Relaxed structures: Sr4Sc4In3Ga

A uniaxial stress strained Sr4Sc4In3Ga along [110]. Positive strain is tensile. Indices refer to the conventional cell of the ordered crystal (I4mm). On the tetragonal axes of the simpler crystal in which Ga and In aren't told apart, [110] is of the type <100>. The atoms and the rest of the lattice relaxed, so that the only stress is the imposed one.

Sr4Sc4In3Ga (I4mm), relaxed in PBEsol (our DFT code):
{"group": "I4mm", "cell": {"a": 6.92, "c": 15.174}, "sites": [["Ga", "2a", 0, 0, 0.1525], ["In", "2a", 0, 0, 0.6443], ["In", "4b", 0, 0.5, 0.3557], ["Sc", "8c", 0.2454, 0.2454, 0.2475], ["Sr", "2a", 0, 0, 0.4245], ["Sr", "2a", 0, 0, 0.9275], ["Sr", "4b", 0, 0.5, 0.0749]]}

Sr4Sc4In3Ga (I4mm), relaxed in optPBE-vdW (VASP):
{"group": "I4mm", "cell": {"a": 6.996, "c": 15.43}, "sites": [["Ga", "2a", 0, 0, 0.1516], ["In", "2a", 0, 0, 0.6435], ["In", "4b", 0, 0.5, 0.3565], ["Sc", "8c", 0.2453, 0.2453, 0.2475], ["Sr", "2a", 0, 0, 0.4243], ["Sr", "2a", 0, 0, 0.9271], ["Sr", "4b", 0, 0.5, 0.0752]]}

Sr4Sc4In3Ga (I4mm), relaxed in HISS (our DFT code):
{"group": "I4mm", "cell": {"a": 7.055, "c": 15.265}, "sites": [["Ga", "2a", 0, 0, 0.1557], ["In", "2a", 0, 0, 0.6465], ["In", "4b", 0, 0.5, 0.353], ["Sc", "8c", 0.2456, 0.2456, 0.2478], ["Sr", "2a", 0, 0, 0.4243], ["Sr", "2a", 0, 0, 0.9264], ["Sr", "4b", 0, 0.5, 0.0749]]}

Sr4Sc4In3Ga (I4mm), -2% uniaxial strain along [110], relaxed in PBEsol (our DFT code):
{"group": "Fmm2", "cell": {"a": 9.59, "b": 9.769, "c": 15.383}, "sites": [["Ga", "4a", 0, 0, 0.8492], ["In", "4a", 0, 0, 0.3577], ["In", "8b", 0.25, 0.25, 0.1426], ["Sc", "8c", 0, 0.2455, 0.753], ["Sc", "8d", 0.2455, 0, 0.752], ["Sr", "4a", 0, 0, 0.0727], ["Sr", "4a", 0, 0, 0.5756], ["Sr", "8b", 0.25, 0.25, 0.4248]]}

Sr4Sc4In3Ga (I4mm), -2% uniaxial strain along [110], relaxed in optPBE-vdW (VASP):
{"group": "Fmm2", "cell": {"a": 9.693, "b": 9.875, "c": 15.653}, "sites": [["Ga", "4a", 0, 0, 0.8501], ["In", "4a", 0, 0, 0.3586], ["In", "8b", 0.25, 0.25, 0.1417], ["Sc", "8c", 0, 0.2453, 0.753], ["Sc", "8d", 0.2454, 0, 0.752], ["Sr", "4a", 0, 0, 0.0729], ["Sr", "4a", 0, 0, 0.5758], ["Sr", "8b", 0.25, 0.25, 0.4246]]}

Sr4Sc4In3Ga (I4mm), -2% uniaxial strain along [110], relaxed in r2SCAN (our DFT code):
{"group": "Fmm2", "cell": {"a": 9.793, "b": 9.979, "c": 15.309}, "sites": [["Ga", "4a", 0, 0, 0.8458], ["In", "4a", 0, 0, 0.355], ["In", "8b", 0.25, 0.25, 0.1455], ["Sc", "8c", 0, 0.2457, 0.7528], ["Sc", "8d", 0.2457, 0, 0.752], ["Sr", "4a", 0, 0, 0.0725], ["Sr", "4a", 0, 0, 0.5755], ["Sr", "8b", 0.25, 0.25, 0.4253]]}

Sr4Sc4In3Ga (I4mm), -2% uniaxial strain along [110], relaxed in HISS (our DFT code):
{"group": "Fmm2", "cell": {"a": 9.78, "b": 9.96, "c": 15.424}, "sites": [["Ga", "4a", 0, 0, 0.8456], ["In", "4a", 0, 0, 0.3552], ["In", "8b", 0.25, 0.25, 0.1455], ["Sc", "8c", 0, 0.2458, 0.7525], ["Sc", "8d", 0.2459, 0, 0.7518], ["Sr", "4a", 0, 0, 0.0738], ["Sr", "4a", 0, 0, 0.576], ["Sr", "8b", 0.25, 0.25, 0.4249]]}

Sr4Sc4In3Ga (I4mm), -1% uniaxial strain along [110], relaxed in PBEsol (our DFT code):
{"group": "Fmm2", "cell": {"a": 9.688, "b": 9.776, "c": 15.279}, "sites": [["Ga", "4a", 0, 0, 0.8484], ["In", "4a", 0, 0, 0.3567], ["In", "8b", 0.25, 0.25, 0.1434], ["Sc", "8c", 0, 0.2454, 0.7527], ["Sc", "8d", 0.2454, 0, 0.7522], ["Sr", "4a", 0, 0, 0.0727], ["Sr", "4a", 0, 0, 0.5756], ["Sr", "8b", 0.25, 0.25, 0.4249]]}

Sr4Sc4In3Ga (I4mm), -1% uniaxial strain along [110], relaxed in optPBE-vdW (VASP):
{"group": "Fmm2", "cell": {"a": 9.792, "b": 9.882, "c": 15.543}, "sites": [["Ga", "4a", 0, 0, 0.8493], ["In", "4a", 0, 0, 0.3576], ["In", "8b", 0.25, 0.25, 0.1426], ["Sc", "8c", 0, 0.2453, 0.7528], ["Sc", "8d", 0.2453, 0, 0.7523], ["Sr", "4a", 0, 0, 0.0729], ["Sr", "4a", 0, 0, 0.5757], ["Sr", "8b", 0.25, 0.25, 0.4246]]}

Sr4Sc4In3Ga (I4mm), -1% uniaxial strain along [110], relaxed in r2SCAN (our DFT code):
{"group": "Fmm2", "cell": {"a": 9.893, "b": 9.985, "c": 15.223}, "sites": [["Ga", "4a", 0, 0, 0.8452], ["In", "4a", 0, 0, 0.3541], ["In", "8b", 0.25, 0.25, 0.1463], ["Sc", "8c", 0, 0.2455, 0.7526], ["Sc", "8d", 0.2455, 0, 0.7522], ["Sr", "4a", 0, 0, 0.0724], ["Sr", "4a", 0, 0, 0.5754], ["Sr", "8b", 0.25, 0.25, 0.4254]]}

Sr4Sc4In3Ga (I4mm), -1% uniaxial strain along [110], relaxed in HISS (our DFT code):
{"group": "Fmm2", "cell": {"a": 9.88, "b": 9.968, "c": 15.341}, "sites": [["Ga", "4a", 0, 0, 0.845], ["In", "4a", 0, 0, 0.3543], ["In", "8b", 0.25, 0.25, 0.1462], ["Sc", "8c", 0, 0.2456, 0.7523], ["Sc", "8d", 0.2456, 0, 0.752], ["Sr", "4a", 0, 0, 0.0738], ["Sr", "4a", 0, 0, 0.5759], ["Sr", "8b", 0.25, 0.25, 0.425]]}

Sr4Sc4In3Ga (I4mm), +1% uniaxial strain along [110], relaxed in PBEsol (our DFT code):
{"group": "Fmm2", "cell": {"a": 9.797, "b": 9.884, "c": 15.076}, "sites": [["Ga", "4a", 0, 0, 0.6533], ["In", "4a", 0, 0, 0.1454], ["In", "8b", 0.25, 0.25, 0.3547], ["Sc", "8c", 0, 0.2453, 0.7473], ["Sc", "8d", 0.2453, 0, 0.7478], ["Sr", "4a", 0, 0, 0.4276], ["Sr", "4a", 0, 0, 0.9247], ["Sr", "8b", 0.25, 0.25, 0.0748]]}

Sr4Sc4In3Ga (I4mm), +1% uniaxial strain along [110], relaxed in optPBE-vdW (VASP):
{"group": "Fmm2", "cell": {"a": 9.904, "b": 9.99, "c": 15.335}, "sites": [["Ga", "4a", 0, 0, 0.6524], ["In", "4a", 0, 0, 0.1445], ["In", "8b", 0.25, 0.25, 0.3556], ["Sc", "8c", 0, 0.2452, 0.7473], ["Sc", "8d", 0.2452, 0, 0.7477], ["Sr", "4a", 0, 0, 0.4272], ["Sr", "4a", 0, 0, 0.9244], ["Sr", "8b", 0.25, 0.25, 0.0751]]}

Sr4Sc4In3Ga (I4mm), +1% uniaxial strain along [110], relaxed in r2SCAN (our DFT code):
{"group": "Fmm2", "cell": {"a": 10.005, "b": 10.093, "c": 15.059}, "sites": [["Ga", "4a", 0, 0, 0.6562], ["In", "4a", 0, 0, 0.1479], ["In", "8b", 0.25, 0.25, 0.352], ["Sc", "8c", 0, 0.2453, 0.7475], ["Sc", "8d", 0.2453, 0, 0.7478], ["Sr", "4a", 0, 0, 0.4278], ["Sr", "4a", 0, 0, 0.9249], ["Sr", "8b", 0.25, 0.25, 0.0744]]}

Sr4Sc4In3Ga (I4mm), +1% uniaxial strain along [110], relaxed in HISS (our DFT code):
{"group": "Fmm2", "cell": {"a": 9.992, "b": 10.079, "c": 15.181}, "sites": [["Ga", "4a", 0, 0, 0.6563], ["In", "4a", 0, 0, 0.1475], ["In", "8b", 0.25, 0.25, 0.3522], ["Sc", "8c", 0, 0.2454, 0.7477], ["Sc", "8d", 0.2454, 0, 0.7479], ["Sr", "4a", 0, 0, 0.4265], ["Sr", "4a", 0, 0, 0.9245], ["Sr", "8b", 0.25, 0.25, 0.0748]]}

Sr4Sc4In3Ga (I4mm), +2% uniaxial strain along [110], relaxed in PBEsol (our DFT code):
{"group": "Fmm2", "cell": {"a": 9.813, "b": 9.982, "c": 14.982}, "sites": [["Ga", "4a", 0, 0, 0.6541], ["In", "4a", 0, 0, 0.1464], ["In", "8b", 0.25, 0.25, 0.3538], ["Sc", "8c", 0, 0.2452, 0.7471], ["Sc", "8d", 0.2452, 0, 0.748], ["Sr", "4a", 0, 0, 0.4277], ["Sr", "4a", 0, 0, 0.9248], ["Sr", "8b", 0.25, 0.25, 0.0746]]}

Sr4Sc4In3Ga (I4mm), +2% uniaxial strain along [110], relaxed in optPBE-vdW (VASP):
{"group": "Fmm2", "cell": {"a": 9.917, "b": 10.088, "c": 15.241}, "sites": [["Ga", "4a", 0, 0, 0.6533], ["In", "4a", 0, 0, 0.1455], ["In", "8b", 0.25, 0.25, 0.3547], ["Sc", "8c", 0, 0.2451, 0.7471], ["Sc", "8d", 0.2451, 0, 0.7479], ["Sr", "4a", 0, 0, 0.4273], ["Sr", "4a", 0, 0, 0.9246], ["Sr", "8b", 0.25, 0.25, 0.075]]}

Sr4Sc4In3Ga (I4mm), +2% uniaxial strain along [110], relaxed in r2SCAN (our DFT code):
{"group": "Fmm2", "cell": {"a": 10.02, "b": 10.193, "c": 14.979}, "sites": [["Ga", "4a", 0, 0, 0.6569], ["In", "4a", 0, 0, 0.1489], ["In", "8b", 0.25, 0.25, 0.3511], ["Sc", "8c", 0, 0.2452, 0.7473], ["Sc", "8d", 0.2452, 0, 0.7479], ["Sr", "4a", 0, 0, 0.428], ["Sr", "4a", 0, 0, 0.9251], ["Sr", "8b", 0.25, 0.25, 0.0742]]}

Sr4Sc4In3Ga (I4mm), +2% uniaxial strain along [110], relaxed in HISS (our DFT code):
{"group": "Fmm2", "cell": {"a": 10.009, "b": 10.179, "c": 15.102}, "sites": [["Ga", "4a", 0, 0, 0.657], ["In", "4a", 0, 0, 0.1485], ["In", "8b", 0.25, 0.25, 0.3514], ["Sc", "8c", 0, 0.2453, 0.7476], ["Sc", "8d", 0.2453, 0, 0.748], ["Sr", "4a", 0, 0, 0.4267], ["Sr", "4a", 0, 0, 0.9247], ["Sr", "8b", 0.25, 0.25, 0.0746]]}

Sr4Sc4In3Ga (I4mm), +2% uniaxial strain along [110], relaxed in HSE06 (our DFT code):
{"group": "Fmm2", "cell": {"a": 10.019, "b": 10.19, "c": 15.093}, "sites": [["Ga", "4a", 0, 0, 0.6567], ["In", "4a", 0, 0, 0.1487], ["In", "8b", 0.25, 0.25, 0.3513], ["Sc", "8c", 0, 0.2453, 0.7476], ["Sc", "8d", 0.2453, 0, 0.748], ["Sr", "4a", 0, 0, 0.4271], ["Sr", "4a", 0, 0, 0.925], ["Sr", "8b", 0.25, 0.25, 0.0744]]}

Sr4Sc4In3Ga (I4mm), +2% uniaxial strain along [110], other dimensions held, relaxed in PBEsol (our DFT code):
{"group": "Fmm2", "cell": {"a": 9.786, "b": 9.982, "c": 15.174}, "sites": [["Ga", "4a", 0, 0, 0.6541], ["In", "4a", 0, 0, 0.1458], ["In", "8b", 0.25, 0.25, 0.3543], ["Sc", "8c", 0, 0.2453, 0.7471], ["Sc", "8d", 0.2453, 0, 0.748], ["Sr", "4a", 0, 0, 0.4269], ["Sr", "4a", 0, 0, 0.9244], ["Sr", "8b", 0.25, 0.25, 0.075]]}

Sr4Sc4In3Ga (I4mm), +2% uniaxial strain along [110], other dimensions held, relaxed in optPBE-vdW (VASP):
{"group": "Fmm2", "cell": {"a": 9.891, "b": 10.088, "c": 15.44}, "sites": [["Ga", "4a", 0, 0, 0.6532], ["In", "4a", 0, 0, 0.1449], ["In", "8b", 0.25, 0.25, 0.3552], ["Sc", "8c", 0, 0.2451, 0.7471], ["Sc", "8d", 0.2451, 0, 0.7479], ["Sr", "4a", 0, 0, 0.4266], ["Sr", "4a", 0, 0, 0.9242], ["Sr", "8b", 0.25, 0.25, 0.0754]]}

Sr4Sc4In3Ga (I4mm), +2% uniaxial strain along [110], other dimensions held, relaxed in r2SCAN (our DFT code):
{"group": "Fmm2", "cell": {"a": 9.993, "b": 10.193, "c": 15.141}, "sites": [["Ga", "4a", 0, 0, 0.6569], ["In", "4a", 0, 0, 0.1483], ["In", "8b", 0.25, 0.25, 0.3516], ["Sc", "8c", 0, 0.2453, 0.7473], ["Sc", "8d", 0.2453, 0, 0.7479], ["Sr", "4a", 0, 0, 0.4273], ["Sr", "4a", 0, 0, 0.9247], ["Sr", "8b", 0.25, 0.25, 0.0746]]}

Sr4Sc4In3Ga (I4mm), +2% uniaxial strain along [110], other dimensions held, relaxed in HISS (our DFT code):
{"group": "Fmm2", "cell": {"a": 9.98, "b": 10.179, "c": 15.261}, "sites": [["Ga", "4a", 0, 0, 0.657], ["In", "4a", 0, 0, 0.1479], ["In", "8b", 0.25, 0.25, 0.3518], ["Sc", "8c", 0, 0.2453, 0.7476], ["Sc", "8d", 0.2454, 0, 0.7481], ["Sr", "4a", 0, 0, 0.4259], ["Sr", "4a", 0, 0, 0.9242], ["Sr", "8b", 0.25, 0.25, 0.075]]}
